Relaxed structures: MgV2O6

In MgV2O6, every Mg atom was replaced by Ca, Sr or Ba. Each began in the structure of MgV2O6, and the atoms and the lattice relaxed within its symmetry.

MgV2O6 (C2/m), relaxed in PBEsol (our DFT code):
{"group": "C2/m", "cell": {"a": 9.892, "b": 3.463, "c": 6.994, "beta": 98.12}, "sites": [["Mg", "2a", 0, 0, 0], ["O", "4i", 0.1135, 0, 0.7805], ["O", "4i", 0.1139, 0.5, 0.1266], ["O", "4i", 0.2213, 0, 0.394], ["V", "4i", 0.2436, 0.5, 0.3099]]}

MgV2O6 (C2/m), relaxed in AM05 (SIESTA):
{"group": "C2/m", "cell": {"a": 9.721, "b": 3.479, "c": 7.003, "beta": 99.59}, "sites": [["Mg", "2a", 0, 0, 0], ["O", "4i", 0.0972, 0, 0.7611], ["O", "4i", 0.1256, 0.5, 0.1145], ["O", "4i", 0.2255, 0, 0.3915], ["V", "4i", 0.2483, 0, 0.6885]]}

CaV2O6 (C2/m), relaxed in GAM (VASP):
{"group": "C2/m", "cell": {"a": 10.561, "b": 3.665, "c": 7.272, "beta": 102.02}, "sites": [["Ca", "2a", 0, 0, 0], ["O", "4i", 0.1096, 0, 0.7504], ["O", "4i", 0.1294, 0.5, 0.1378], ["O", "4i", 0.2416, 0, 0.3971], ["V", "4i", 0.2449, 0, 0.6756]]}

CaV2O6 (C2/m), relaxed in AM05 (SIESTA):
{"group": "C2/m", "cell": {"a": 10.106, "b": 3.627, "c": 7.159, "beta": 103.35}, "sites": [["Ca", "2a", 0, 0, 0], ["O", "4i", 0.0903, 0, 0.7284], ["O", "4i", 0.1398, 0.5, 0.1239], ["O", "4i", 0.2431, 0, 0.3955], ["V", "4i", 0.2374, 0, 0.6719]]}

SrV2O6 (C2/m), relaxed in PBEsol (our DFT code):
{"group": "C2/m", "cell": {"a": 11.115, "b": 3.682, "c": 7.296, "beta": 101.06}, "sites": [["O", "4i", 0.1264, 0.5, 0.1553], ["O", "4i", 0.1268, 0, 0.7564], ["O", "4i", 0.2399, 0, 0.3984], ["Sr", "2a", 0, 0, 0], ["V", "4i", 0.2491, 0.5, 0.33]]}

SrV2O6 (C2/m), relaxed in GAM (VASP):
{"group": "C2/m", "cell": {"a": 11.076, "b": 3.742, "c": 7.395, "beta": 101.87}, "sites": [["O", "4i", 0.1164, 0, 0.7426], ["O", "4i", 0.1343, 0.5, 0.1492], ["O", "4i", 0.2425, 0, 0.3991], ["Sr", "2a", 0, 0, 0], ["V", "4i", 0.2453, 0, 0.6688]]}

SrV2O6 (C2/m), relaxed in r2SCAN (GPAW):
{"group": "C2/m", "cell": {"a": 10.486, "b": 3.713, "c": 7.285, "beta": 103.5}, "sites": [["O", "4i", 0.0921, 0, 0.7138], ["O", "4i", 0.1489, 0.5, 0.1348], ["O", "4i", 0.2467, 0, 0.3982], ["Sr", "2a", 0, 0, 0], ["V", "4i", 0.2344, 0, 0.6637]]}

SrV2O6 (C2/m), relaxed in AM05 (SIESTA):
{"group": "C2/m", "cell": {"a": 10.419, "b": 3.697, "c": 7.306, "beta": 103.44}, "sites": [["O", "4i", 0.0907, 0, 0.7134], ["O", "4i", 0.1487, 0.5, 0.1335], ["O", "4i", 0.2457, 0, 0.3977], ["Sr", "2a", 0, 0, 0], ["V", "4i", 0.2348, 0, 0.6634]]}

BaV2O6 (C2/m), relaxed in PBEsol (our DFT code):
{"group": "C2/m", "cell": {"a": 11.701, "b": 3.732, "c": 7.457, "beta": 100.29}, "sites": [["Ba", "2a", 0, 0, 0], ["O", "4i", 0.1319, 0.5, 0.1694], ["O", "4i", 0.1337, 0, 0.7521], ["O", "4i", 0.2416, 0, 0.4009], ["V", "4i", 0.249, 0.5, 0.3361]]}

BaV2O6 (C2/m), relaxed in GAM (VASP):
{"group": "C2/m", "cell": {"a": 11.756, "b": 3.805, "c": 7.544, "beta": 100.82}, "sites": [["Ba", "2a", 0, 0, 0], ["O", "4i", 0.1282, 0, 0.7435], ["O", "4i", 0.1368, 0.5, 0.1658], ["O", "4i", 0.2429, 0, 0.4016], ["V", "4i", 0.2478, 0, 0.6634]]}

BaV2O6 (C2/m), relaxed in AM05 (SIESTA) (doubtful: it relaxed to a cell whose proportions differ from the given one's by over 8%):
{"group": "C2/m", "cell": {"a": 10.649, "b": 3.748, "c": 7.476, "beta": 102.9}, "sites": [["Ba", "2a", 0, 0, 0], ["O", "4i", 0.0871, 0, 0.6963], ["O", "4i", 0.1618, 0.5, 0.1422], ["O", "4i", 0.2485, 0, 0.4003], ["V", "4i", 0.2305, 0, 0.6551]]}
